Relaxed structures: ScVSe2Te2

In ScVSe2Te2, every V atom was replaced by P, Nb or Ta. Each began in the structure of ScVSe2Te2, and the atoms and the lattice relaxed within its symmetry.

ScTaSe2Te2 (P-6m2), held on the lattice of ScVSe2Te2, relaxed in PBE+D3(BJ) (GPAW):
{"group": "P-6m2", "cell": {"a": 3.69, "c": 11.988}, "sites": [["Sc", "1f", "2/3", "1/3", 0.5], ["Se", "2h", "1/3", "2/3", 0.3702], ["Ta", "1c", "1/3", "2/3", 0], ["Te", "2i", "2/3", "1/3", 0.1501]]}
